Relaxed structures from a DFT study of B on Ga's site in Ga2O3 (R-3c)

They can include metastable forms and reference structures, such as a clean host or a free molecule. Learned potentials proposed many of the starting structures, and made any amorphous part.

A periodic cell (32 Ga and 48 O atoms), relaxed in r2SCAN:
80
Lattice="-4.9855 -8.6352 0 -9.971 0 0 -4.9855 -2.8784 -8.9624" pbc="T T T"
Ga -14.956 -8.635 -8.665
Ga -9.971 -8.635 -8.665
Ga -12.463 -4.317 -8.665
Ga -7.478 -4.317 -8.665
O -13.976 -10.075 -7.842
O -8.99 -10.075 -7.842
O -16.693 -8.763 -7.842
O -11.707 -8.764 -7.842
O -14.201 -7.065 -7.842
O -9.215 -7.065 -7.842
O -11.483 -5.757 -7.842
O -6.497 -5.757 -7.842
O -14.2 -4.446 -7.842
O -9.214 -4.446 -7.842
O -11.708 -2.747 -7.842
O -6.722 -2.747 -7.842
Ga -12.464 -7.196 -7.018
Ga -7.478 -7.196 -7.018
Ga -9.971 -2.878 -7.018
Ga -4.985 -2.878 -7.018
Ga -17.449 -10.074 -6.426
Ga -12.464 -10.074 -6.426
Ga -14.957 -5.757 -6.426
Ga -9.971 -5.757 -6.426
O -15.712 -10.206 -5.601
O -10.727 -10.206 -5.601
O -13.22 -8.507 -5.601
O -8.235 -8.507 -5.601
O -15.937 -7.196 -5.601
O -10.952 -7.196 -5.601
O -13.22 -5.888 -5.602
O -8.234 -5.888 -5.602
O -10.728 -4.189 -5.601
O -5.742 -4.189 -5.601
O -13.445 -2.878 -5.601
O -8.459 -2.878 -5.601
Ga -14.957 -8.635 -4.779
Ga -9.972 -8.635 -4.779
Ga -12.464 -4.318 -4.779
Ga -7.479 -4.318 -4.779
Ga -12.463 -7.196 -4.184
Ga -7.478 -7.196 -4.184
Ga -9.971 -2.878 -4.184
Ga -4.985 -2.878 -4.184
O -11.483 -8.635 -3.361
O -6.498 -8.635 -3.361
O -14.2 -7.324 -3.361
O -9.214 -7.324 -3.361
O -11.708 -5.625 -3.361
O -6.722 -5.625 -3.361
O -8.99 -4.318 -3.361
O -4.005 -4.318 -3.361
O -11.707 -3.007 -3.361
O -6.722 -3.007 -3.361
O -9.215 -1.308 -3.361
O -4.23 -1.308 -3.361
Ga -9.971 -5.757 -2.537
Ga -4.985 -5.757 -2.536
Ga -7.478 -1.439 -2.537
Ga -2.493 -1.439 -2.536
Ga -14.957 -8.635 -1.945
Ga -9.971 -8.635 -1.945
Ga -12.464 -4.318 -1.945
Ga -7.478 -4.318 -1.945
O -13.22 -8.766 -1.121
O -8.234 -8.766 -1.12
O -10.728 -7.068 -1.12
O -5.742 -7.068 -1.12
O -13.445 -5.756 -1.12
O -8.459 -5.757 -1.12
O -10.727 -4.449 -1.12
O -5.741 -4.449 -1.12
O -8.235 -2.75 -1.12
O -3.249 -2.75 -1.12
O -10.952 -1.439 -1.12
O -5.966 -1.439 -1.12
Ga -12.464 -7.196 -0.298
Ga -7.479 -7.196 -0.298
Ga -9.972 -2.879 -0.297
Ga -4.986 -2.879 -0.297

A periodic cell (1 B, 31 Ga and 48 O atoms), relaxed in r2SCAN:
80
Lattice="-4.9855 -8.6352 0 -9.971 0 0 -4.9855 -2.8784 -8.9624" pbc="T T T"
Ga -9.986 -8.664 -8.672
Ga -12.476 -4.289 -8.672
Ga -7.445 -4.32 -8.673
Ga -14.956 -8.637 -8.631
O -9.207 -10.326 -7.869
O -14.305 -4.133 -7.869
O -6.393 -2.813 -7.869
O -13.9 -10.091 -7.835
O -16.739 -8.821 -7.835
O -11.712 -8.775 -7.84
O -9.224 -7.099 -7.834
O -14.223 -6.994 -7.834
O -6.483 -5.759 -7.84
O -11.502 -5.732 -7.835
O -9.179 -4.442 -7.835
B -4.983 -2.88 -7.811
O -11.713 -2.737 -7.837
Ga -12.479 -7.179 -7.003
Ga -7.48 -7.221 -7.003
Ga -9.946 -2.873 -7.004
Ga -17.501 -10.168 -6.374
Ga -12.353 -10.074 -6.375
Ga -9.969 -5.76 -6.417
Ga -15.008 -5.666 -6.375
O -15.694 -10.215 -5.617
O -13.22 -8.49 -5.616
O -8.255 -8.544 -5.629
O -15.948 -7.207 -5.614
O -10.965 -7.174 -5.592
O -13.239 -5.852 -5.629
O -8.243 -5.915 -5.593
O -10.698 -4.191 -5.592
O -8.413 -2.88 -5.629
O -10.753 -10.129 -5.472
O -5.792 -4.253 -5.472
O -13.362 -2.894 -5.472
Ga -14.954 -8.638 -4.811
Ga -9.976 -8.615 -4.743
Ga -12.439 -4.323 -4.743
Ga -7.491 -4.337 -4.742
Ga -4.984 -2.879 -4.341
Ga -12.474 -7.193 -4.19
Ga -7.469 -7.211 -4.191
Ga -9.959 -2.87 -4.193
O -6.499 -8.662 -3.38
O -14.215 -7.308 -3.38
O -9.19 -1.301 -3.381
O -11.485 -8.581 -3.307
O -9.194 -7.324 -3.345
O -6.765 -5.657 -3.305
O -11.713 -5.641 -3.343
O -8.997 -4.305 -3.344
O -4.004 -4.318 -3.317
O -11.654 -3.032 -3.307
O -6.718 -3.007 -3.318
O -4.228 -1.311 -3.316
Ga -5.011 -5.74 -2.553
Ga -2.492 -1.475 -2.556
Ga -7.447 -1.424 -2.555
Ga -9.968 -5.759 -2.53
Ga -14.953 -8.635 -2.004
Ga -9.936 -8.66 -1.938
Ga -12.498 -4.336 -1.938
Ga -7.473 -4.277 -1.937
O -8.189 -8.757 -1.068
O -13.215 -8.748 -1.146
O -10.668 -7.083 -1.096
O -5.76 -7.078 -1.145
O -13.454 -5.801 -1.066
O -8.474 -5.702 -1.096
O -10.764 -4.493 -1.097
O -5.748 -4.455 -1.094
O -3.24 -2.758 -1.094
O -8.264 -2.718 -1.066
O -10.933 -1.452 -1.145
O -5.963 -1.432 -1.094
Ga -12.401 -7.219 -0.334
Ga -7.49 -7.135 -0.334
Ga -10.019 -2.922 -0.334
Ga -4.984 -2.881 -0.29

A periodic cell (1 B, 31 Ga and 48 O atoms, charge +2), relaxed in r2SCAN:
80
Lattice="-4.9855 -8.6352 0 -9.971 0 0 -4.9855 -2.8784 -8.9624" pbc="T T T"
Ga -12.318 -4.272 -8.755
Ga -14.941 -8.653 -8.657
Ga -10.004 -8.568 -8.71
Ga -7.384 -4.259 -8.65
O -13.929 -10.107 -7.861
O -16.719 -8.761 -7.886
O -11.742 -8.729 -7.873
O -9.194 -7.036 -7.862
O -9.144 -4.426 -7.859
O -11.703 -2.709 -7.876
O -9.186 -10.034 -7.783
O -14.24 -6.973 -7.843
O -11.487 -5.712 -7.84
O -6.401 -5.681 -7.805
O -6.428 -2.681 -7.814
B -5.146 -2.329 -7.176
Ga -12.493 -7.172 -7.04
Ga -7.467 -7.177 -7.014
O -14.18 -3.552 -6.96
Ga -9.949 -2.898 -7.016
Ga -17.433 -10.052 -6.509
Ga -12.47 -10.081 -6.44
Ga -9.966 -5.789 -6.435
Ga -15.05 -5.733 -6.272
O -10.61 -10.33 -5.81
O -13.419 -3.058 -5.792
O -15.729 -10.233 -5.633
O -8.235 -8.56 -5.628
O -13.234 -8.53 -5.623
O -15.97 -7.254 -5.594
O -10.963 -7.242 -5.633
O -13.247 -5.894 -5.647
O -8.257 -5.942 -5.591
O -10.712 -4.219 -5.618
O -8.446 -2.885 -5.609
O -5.843 -4.335 -5.345
Ga -14.965 -8.674 -4.778
Ga -9.956 -8.685 -4.821
Ga -12.404 -4.44 -4.743
Ga -7.569 -4.372 -4.719
Ga -12.468 -7.26 -4.213
Ga -7.481 -7.238 -4.169
Ga -5.079 -2.991 -4.209
Ga -9.982 -2.882 -4.204
O -4.238 -1.4 -3.456
O -11.472 -8.701 -3.427
O -6.505 -8.687 -3.356
O -14.202 -7.352 -3.375
O -9.219 -7.378 -3.365
O -11.715 -5.695 -3.372
O -3.991 -4.353 -3.375
O -11.733 -3.041 -3.421
O -9.233 -1.325 -3.352
O -6.8 -5.688 -3.264
O -9.028 -4.311 -3.33
O -6.779 -3.006 -3.318
Ga -5.02 -5.782 -2.57
Ga -2.509 -1.485 -2.56
Ga -7.497 -1.436 -2.561
Ga -9.974 -5.797 -2.548
Ga -9.932 -8.655 -1.986
Ga -12.509 -4.349 -1.966
Ga -14.973 -8.638 -1.949
Ga -7.48 -4.299 -1.912
O -5.921 -1.441 -1.157
O -13.23 -8.773 -1.077
O -8.178 -8.775 -1.113
O -10.698 -7.104 -1.142
O -5.744 -7.062 -1.136
O -13.469 -5.779 -1.118
O -8.496 -5.718 -1.098
O -10.784 -4.516 -1.145
O -5.729 -4.411 -1.129
O -3.192 -2.748 -1.133
O -10.893 -1.459 -1.074
O -8.263 -2.701 -1.019
Ga -12.432 -7.177 -0.376
Ga -10.039 -3.003 -0.383
Ga -7.473 -7.143 -0.348
Ga -4.916 -2.857 -0.312

A periodic cell (1 B, 31 Ga and 48 O atoms, charge +4), relaxed in r2SCAN:
80
Lattice="-4.9855 -8.6352 0 -9.971 0 0 -4.9855 -2.8784 -8.9624" pbc="T T T"
Ga -12.236 -4.303 -8.812
Ga -14.944 -8.652 -8.683
Ga -10.077 -8.586 -8.732
Ga -7.436 -4.338 -8.661
O -13.961 -10.101 -7.862
O -16.71 -8.795 -7.865
O -9.226 -7.114 -7.862
O -14.214 -6.991 -7.882
O -11.47 -5.743 -7.869
O -9.177 -4.49 -7.867
O -9.034 -10.274 -7.751
O -11.747 -8.783 -7.836
O -6.405 -5.748 -7.839
O -11.686 -2.749 -7.841
O -6.658 -2.846 -7.649
O -14.271 -2.847 -7.202
Ga -12.474 -7.156 -7.049
Ga -7.498 -7.206 -7.044
Ga -9.93 -2.943 -7.024
B -5.753 -2.899 -6.574
Ga -17.264 -10.011 -6.387
Ga -12.62 -9.98 -6.405
Ga -15.035 -5.869 -6.372
Ga -9.963 -5.788 -6.432
O -10.825 -10.362 -5.668
O -8.263 -8.558 -5.658
O -13.274 -5.808 -5.717
O -5.729 -4.104 -5.72
O -15.62 -10.211 -5.592
O -13.274 -8.43 -5.602
O -15.979 -7.258 -5.59
O -10.975 -7.226 -5.63
O -8.216 -5.911 -5.629
O -10.71 -4.213 -5.618
O -8.455 -2.89 -5.6
O -13.378 -2.83 -5.621
Ga -9.973 -8.666 -4.813
Ga -12.415 -4.394 -4.783
Ga -14.959 -8.639 -4.697
Ga -7.54 -4.343 -4.746
Ga -12.451 -7.239 -4.187
Ga -7.486 -7.223 -4.182
Ga -9.963 -2.889 -4.189
Ga -4.993 -2.905 -4.064
O -11.461 -8.69 -3.42
O -9.209 -7.357 -3.388
O -11.733 -5.665 -3.38
O -6.718 -5.633 -3.402
O -4.009 -4.365 -3.401
O -11.734 -3.018 -3.426
O -6.741 -3.044 -3.371
O -4.198 -1.331 -3.418
O -6.492 -8.649 -3.331
O -14.181 -7.343 -3.33
O -9.005 -4.319 -3.339
O -9.217 -1.322 -3.328
Ga -9.973 -5.793 -2.575
Ga -5.011 -5.795 -2.552
Ga -7.473 -1.45 -2.589
Ga -2.467 -1.464 -2.531
Ga -9.906 -8.652 -1.989
Ga -12.506 -4.383 -1.966
Ga -14.936 -8.654 -1.904
Ga -7.487 -4.314 -1.945
O -10.671 -7.109 -1.153
O -10.772 -4.536 -1.16
O -5.738 -4.449 -1.158
O -5.89 -1.478 -1.204
O -13.191 -8.79 -1.056
O -8.178 -8.797 -1.089
O -5.75 -7.101 -1.058
O -13.48 -5.819 -1.064
O -8.471 -5.737 -1.129
O -3.196 -2.785 -1.147
O -8.235 -2.715 -1.06
O -10.892 -1.459 -1.049
Ga -12.368 -7.205 -0.374
Ga -10.013 -3.013 -0.435
Ga -7.518 -7.168 -0.333
Ga -4.912 -2.905 -0.321

A periodic cell (1 B, 31 Ga and 48 O atoms, charge +1, atomic moments summing to 0.9 μB), relaxed in r2SCAN:
80
Lattice="-4.9855 -8.6352 0 -9.971 0 0 -4.9855 -2.8784 -8.9624" pbc="T T T"
Ga -9.984 -8.66 -8.673
Ga -12.475 -4.292 -8.674
Ga -7.45 -4.321 -8.676
Ga -14.956 -8.635 -8.644
O -13.906 -10.093 -7.852
O -14.218 -6.995 -7.85
O -9.222 -10.325 -7.845
O -16.739 -8.817 -7.85
O -11.709 -8.785 -7.842
O -9.224 -7.096 -7.837
O -6.478 -5.752 -7.841
O -11.501 -5.732 -7.84
O -9.182 -4.442 -7.839
O -14.302 -4.131 -7.848
B -4.986 -2.883 -7.81
O -6.395 -2.826 -7.845
O -11.723 -2.735 -7.839
Ga -12.473 -7.183 -7.017
Ga -7.48 -7.218 -7.017
Ga -9.951 -2.875 -7.015
Ga -17.491 -10.155 -6.403
Ga -12.381 -10.073 -6.409
Ga -9.969 -5.758 -6.424
Ga -14.996 -5.689 -6.412
O -15.699 -10.214 -5.627
O -13.219 -8.491 -5.628
O -8.255 -8.549 -5.643
O -15.946 -7.201 -5.625
O -10.962 -7.182 -5.6
O -8.237 -5.907 -5.598
O -13.24 -5.845 -5.641
O -10.705 -4.189 -5.598
O -8.411 -2.881 -5.64
O -10.781 -10.152 -5.437
O -5.766 -4.267 -5.434
O -13.374 -2.871 -5.445
Ga -14.954 -8.637 -4.816
Ga -9.955 -8.601 -4.747
Ga -12.434 -4.339 -4.739
Ga -7.52 -4.325 -4.74
Ga -12.476 -7.2 -4.203
Ga -7.461 -7.209 -4.202
Ga -9.966 -2.862 -4.201
Ga -4.977 -2.879 -4.239
O -6.497 -8.657 -3.387
O -14.213 -7.31 -3.387
O -9.187 -7.325 -3.354
O -9.191 -1.3 -3.387
O -11.482 -8.602 -3.333
O -11.717 -5.647 -3.35
O -6.746 -5.646 -3.332
O -8.999 -4.298 -3.349
O -4.002 -4.325 -3.315
O -11.667 -3.026 -3.324
O -6.722 -3.008 -3.318
O -4.218 -1.306 -3.318
Ga -9.968 -5.758 -2.543
Ga -5.002 -5.751 -2.541
Ga -2.479 -1.465 -2.544
Ga -7.459 -1.425 -2.546
Ga -14.951 -8.634 -2.01
Ga -9.931 -8.66 -1.934
Ga -12.498 -4.338 -1.931
Ga -7.473 -4.272 -1.932
O -8.185 -8.759 -1.074
O -13.216 -8.744 -1.146
O -10.669 -7.083 -1.115
O -5.761 -7.08 -1.146
O -13.457 -5.804 -1.067
O -8.471 -5.702 -1.114
O -10.763 -4.493 -1.11
O -5.748 -4.456 -1.101
O -3.24 -2.757 -1.099
O -8.264 -2.712 -1.07
O -10.93 -1.447 -1.145
O -5.963 -1.431 -1.103
Ga -10.02 -2.925 -0.351
Ga -12.394 -7.216 -0.349
Ga -7.496 -7.133 -0.35
Ga -4.985 -2.881 -0.292

A periodic cell (1 B, 31 Ga and 48 O atoms, charge +3, atomic moments summing to 0.9 μB), relaxed in r2SCAN:
80
Lattice="-4.9855 -8.6352 0 -9.971 0 0 -4.9855 -2.8784 -8.9624" pbc="T T T"
Ga -12.277 -4.294 -8.803
Ga -14.941 -8.656 -8.67
Ga -9.997 -8.588 -8.708
Ga -7.382 -4.256 -8.642
O -13.945 -10.102 -7.866
O -16.724 -8.777 -7.894
O -11.738 -8.738 -7.876
O -14.215 -6.984 -7.861
O -9.195 -7.047 -7.87
O -11.471 -5.72 -7.861
O -9.146 -4.426 -7.856
O -11.747 -2.735 -7.868
O -6.381 -5.677 -7.79
O -6.46 -2.678 -7.767
O -9.22 -10.062 -7.735
Ga -12.46 -7.173 -7.051
B -5.21 -2.288 -7.106
Ga -7.475 -7.187 -7.039
Ga -9.972 -2.898 -7.024
O -14.313 -3.533 -6.785
Ga -17.452 -10.046 -6.513
Ga -12.507 -10.056 -6.442
Ga -9.963 -5.786 -6.444
Ga -15.005 -5.861 -6.317
O -10.658 -10.327 -5.752
O -13.235 -5.888 -5.658
O -13.465 -3.039 -5.722
O -15.748 -10.243 -5.638
O -8.25 -8.553 -5.636
O -13.247 -8.513 -5.624
O -15.977 -7.289 -5.611
O -10.961 -7.234 -5.636
O -8.239 -5.926 -5.612
O -10.717 -4.222 -5.617
O -8.457 -2.876 -5.619
O -5.783 -4.402 -5.317
Ga -14.971 -8.695 -4.77
Ga -9.962 -8.669 -4.816
Ga -12.399 -4.444 -4.731
Ga -7.619 -4.342 -4.742
Ga -12.465 -7.26 -4.214
Ga -7.48 -7.249 -4.199
Ga -9.999 -2.886 -4.205
Ga -5.039 -2.941 -4.11
O -11.462 -8.694 -3.425
O -6.499 -8.675 -3.353
O -14.196 -7.352 -3.377
O -9.202 -7.364 -3.374
O -11.715 -5.696 -3.365
O -6.73 -5.652 -3.366
O -3.984 -4.351 -3.362
O -11.731 -3.041 -3.408
O -6.775 -3.012 -3.353
O -4.212 -1.366 -3.427
O -9.236 -1.331 -3.361
O -9.02 -4.31 -3.336
Ga -9.967 -5.798 -2.558
Ga -7.497 -1.428 -2.586
Ga -4.985 -5.793 -2.548
Ga -2.482 -1.476 -2.539
Ga -9.908 -8.652 -1.985
Ga -12.492 -4.351 -1.954
Ga -14.964 -8.635 -1.947
Ga -7.471 -4.287 -1.92
O -5.902 -1.458 -1.183
O -13.216 -8.777 -1.089
O -8.166 -8.775 -1.101
O -10.679 -7.109 -1.143
O -5.747 -7.06 -1.143
O -13.459 -5.791 -1.106
O -8.469 -5.721 -1.131
O -10.766 -4.521 -1.14
O -5.72 -4.421 -1.148
O -3.172 -2.753 -1.121
O -10.881 -1.449 -1.06
O -8.252 -2.701 -1.04
Ga -12.407 -7.191 -0.391
Ga -10.026 -2.997 -0.397
Ga -7.475 -7.144 -0.346
Ga -4.895 -2.872 -0.316

A periodic cell (1 B, 31 Ga and 48 O atoms, charge +4), relaxed in r2SCAN:
80
Lattice="-4.9855 -8.6352 0 -9.971 0 0 -4.9855 -2.8784 -8.9624" pbc="T T T"
Ga -12.252 -4.312 -8.846
Ga -14.948 -8.67 -8.688
Ga -9.999 -8.601 -8.722
Ga -7.384 -4.271 -8.628
O -13.971 -10.104 -7.859
O -16.737 -8.789 -7.904
O -11.738 -8.742 -7.884
O -9.208 -7.06 -7.871
O -14.185 -7.01 -7.898
O -11.461 -5.72 -7.881
O -9.153 -4.43 -7.856
O -11.79 -2.755 -7.86
O -6.363 -5.708 -7.806
O -9.25 -10.119 -7.699
O -6.504 -2.651 -7.736
B -10.316 -10.784 -7.063
Ga -12.423 -7.174 -7.064
Ga -7.493 -7.198 -7.055
Ga -9.998 -2.907 -7.03
Ga -17.457 -10.031 -6.519
O -4.528 -3.537 -6.532
Ga -12.579 -10.036 -6.425
Ga -14.96 -6.027 -6.385
Ga -9.955 -5.77 -6.448
O -10.72 -10.236 -5.736
O -13.223 -5.884 -5.689
O -15.763 -10.255 -5.636
O -13.275 -8.489 -5.622
O -8.259 -8.54 -5.643
O -15.988 -7.317 -5.613
O -10.962 -7.207 -5.639
O -8.203 -5.892 -5.637
O -10.726 -4.221 -5.613
O -5.451 -4.238 -5.63
O -13.492 -2.995 -5.614
O -8.463 -2.891 -5.614
Ga -9.967 -8.626 -4.814
Ga -14.985 -8.713 -4.745
Ga -12.392 -4.466 -4.716
Ga -7.645 -4.334 -4.708
Ga -12.47 -7.266 -4.212
Ga -7.473 -7.237 -4.191
Ga -10.019 -2.892 -4.202
Ga -4.991 -2.884 -3.964
O -6.705 -5.601 -3.461
O -11.46 -8.692 -3.426
O -14.2 -7.354 -3.378
O -9.197 -7.347 -3.385
O -11.728 -5.703 -3.357
O -3.995 -4.36 -3.359
O -11.747 -3.043 -3.401
O -6.761 -3.028 -3.418
O -9.241 -1.34 -3.362
O -4.187 -1.317 -3.403
O -6.497 -8.666 -3.342
O -9.029 -4.305 -3.326
Ga -9.973 -5.799 -2.562
Ga -5.002 -5.801 -2.56
Ga -7.498 -1.433 -2.608
Ga -2.46 -1.468 -2.513
Ga -9.893 -8.647 -1.979
Ga -14.959 -8.629 -1.938
Ga -12.498 -4.365 -1.942
Ga -7.473 -4.314 -1.921
O -5.722 -4.424 -1.17
O -5.891 -1.476 -1.22
O -13.212 -8.788 -1.095
O -8.162 -8.782 -1.083
O -10.675 -7.119 -1.143
O -5.756 -7.055 -1.146
O -13.469 -5.806 -1.099
O -8.469 -5.74 -1.147
O -10.767 -4.534 -1.146
O -3.171 -2.762 -1.118
O -8.239 -2.711 -1.078
O -10.877 -1.443 -1.045
Ga -12.4 -7.203 -0.414
Ga -10.016 -3.005 -0.438
Ga -7.483 -7.151 -0.339
Ga -4.895 -2.882 -0.317

A periodic cell (1 B, 31 Ga and 48 O atoms, charge +3, atomic moments summing to 0.9 μB), relaxed in r2SCAN:
80
Lattice="-4.9855 -8.6352 0 -9.971 0 0 -4.9855 -2.8784 -8.9624" pbc="T T T"
Ga -10.059 -8.567 -8.751
Ga -7.571 -4.512 -8.815
Ga -14.991 -8.643 -8.675
Ga -12.468 -4.299 -8.674
O -13.904 -10.1 -7.871
O -16.773 -8.805 -7.884
O -14.224 -7.072 -7.863
O -9.25 -7.068 -7.88
O -11.497 -5.753 -7.866
O -6.502 -5.76 -7.858
O -9.209 -4.451 -7.879
O -11.734 -2.707 -7.868
O -9.174 -10.051 -7.753
O -11.746 -8.825 -7.841
O -14.118 -4.423 -7.648
O -10.159 -10.954 -7.403
Ga -9.961 -2.883 -7.059
Ga -12.467 -7.177 -7.023
Ga -7.529 -7.221 -7.037
B -4.573 -3.482 -6.663
Ga -17.414 -10.093 -6.426
Ga -14.971 -5.899 -6.42
Ga -9.984 -5.753 -6.441
Ga -12.502 -9.954 -6.332
O -5.616 -4.126 -5.777
O -13.509 -2.957 -5.725
O -8.387 -2.887 -5.717
O -15.69 -10.219 -5.626
O -8.261 -8.551 -5.636
O -13.282 -8.449 -5.589
O -15.983 -7.252 -5.62
O -10.97 -7.184 -5.618
O -13.239 -5.907 -5.592
O -8.228 -5.887 -5.645
O -10.736 -4.175 -5.637
O -10.841 -10.138 -5.444
Ga -9.972 -8.573 -4.762
Ga -12.454 -4.361 -4.775
Ga -7.481 -4.308 -4.826
Ga -14.99 -8.649 -4.736
Ga -12.498 -7.195 -4.181
Ga -7.488 -7.185 -4.211
Ga -9.988 -2.882 -4.212
Ga -5.023 -2.832 -4.147
O -6.518 -8.626 -3.35
O -9.201 -7.32 -3.361
O -11.733 -5.63 -3.36
O -6.721 -5.592 -3.448
O -9.004 -4.302 -3.412
O -4.035 -4.304 -3.413
O -11.735 -3.009 -3.408
O -6.761 -3 -3.394
O -9.243 -1.317 -3.358
O -4.222 -1.29 -3.373
O -11.504 -8.606 -3.337
O -14.235 -7.327 -3.34
Ga -9.983 -5.738 -2.578
Ga -5.016 -5.745 -2.588
Ga -2.488 -1.448 -2.595
Ga -7.506 -1.412 -2.54
Ga -9.957 -8.651 -1.957
Ga -12.503 -4.349 -1.979
Ga -7.517 -4.26 -2.005
Ga -14.989 -8.622 -1.928
O -8.503 -5.677 -1.171
O -5.79 -4.447 -1.173
O -3.317 -2.781 -1.2
O -8.199 -8.773 -1.062
O -13.267 -8.748 -1.079
O -10.672 -7.068 -1.135
O -5.807 -7.075 -1.091
O -13.494 -5.79 -1.118
O -10.783 -4.466 -1.137
O -8.27 -2.712 -1.098
O -5.989 -1.426 -1.141
O -10.969 -1.432 -1.046
Ga -12.397 -7.198 -0.419
Ga -7.573 -7.085 -0.42
Ga -9.998 -2.934 -0.331
Ga -5.056 -2.886 -0.329

A periodic cell (1 B, 31 Ga and 48 O atoms, charge +4), relaxed in r2SCAN:
80
Lattice="-4.9855 -8.6352 0 -9.971 0 0 -4.9855 -2.8784 -8.9624" pbc="T T T"
Ga -10.076 -8.558 -8.755
Ga -7.575 -4.515 -8.824
Ga -14.998 -8.626 -8.692
Ga -12.496 -4.283 -8.675
O -13.947 -10.108 -7.907
O -16.771 -8.806 -7.885
O -11.781 -8.822 -7.866
O -9.258 -7.066 -7.882
O -14.225 -7.042 -7.879
O -11.508 -5.73 -7.877
O -6.497 -5.749 -7.856
O -9.213 -4.453 -7.893
O -11.761 -2.697 -7.862
O -9.257 -10.012 -7.612
O -14.162 -4.304 -7.638
O -10.222 -10.798 -7.081
Ga -9.982 -2.906 -7.069
Ga -12.465 -7.158 -7.046
Ga -7.529 -7.217 -7.047
Ga -9.972 -5.756 -6.453
B -4.541 -3.519 -6.542
Ga -17.388 -10.086 -6.413
Ga -12.634 -9.933 -6.417
Ga -14.974 -5.907 -6.429
O -10.797 -10.178 -5.682
O -5.577 -4.141 -5.691
O -13.48 -2.962 -5.653
O -8.37 -2.888 -5.743
O -15.671 -10.227 -5.626
O -8.246 -8.549 -5.63
O -13.295 -8.436 -5.608
O -15.981 -7.253 -5.623
O -10.963 -7.199 -5.645
O -13.231 -5.896 -5.615
O -8.219 -5.886 -5.645
O -10.717 -4.181 -5.639
Ga -9.936 -8.538 -4.762
Ga -12.412 -4.384 -4.755
Ga -7.482 -4.308 -4.825
Ga -14.994 -8.648 -4.73
Ga -12.496 -7.204 -4.202
Ga -7.471 -7.179 -4.211
Ga -9.985 -2.88 -4.208
Ga -4.967 -2.91 -4.036
O -11.483 -8.663 -3.441
O -6.514 -8.629 -3.35
O -9.189 -7.324 -3.365
O -11.723 -5.657 -3.36
O -6.716 -5.589 -3.435
O -3.998 -4.365 -3.371
O -8.99 -4.294 -3.414
O -11.725 -3.021 -3.398
O -6.741 -2.978 -3.431
O -9.235 -1.319 -3.363
O -4.228 -1.301 -3.415
O -14.222 -7.341 -3.341
Ga -5.019 -5.782 -2.569
Ga -9.972 -5.74 -2.59
Ga -2.483 -1.454 -2.6
Ga -7.504 -1.411 -2.545
Ga -9.955 -8.657 -1.97
Ga -12.509 -4.366 -1.959
Ga -7.517 -4.257 -2.006
Ga -14.984 -8.634 -1.927
O -10.67 -7.077 -1.163
O -8.512 -5.668 -1.179
O -5.792 -4.441 -1.18
O -3.325 -2.783 -1.209
O -5.996 -1.419 -1.164
O -8.204 -8.784 -1.086
O -13.257 -8.739 -1.091
O -5.805 -7.095 -1.069
O -13.502 -5.811 -1.084
O -10.789 -4.477 -1.143
O -8.275 -2.702 -1.101
O -10.972 -1.433 -1.05
Ga -7.591 -7.092 -0.462
Ga -12.371 -7.2 -0.431
Ga -10.016 -2.941 -0.363
Ga -5.067 -2.873 -0.332
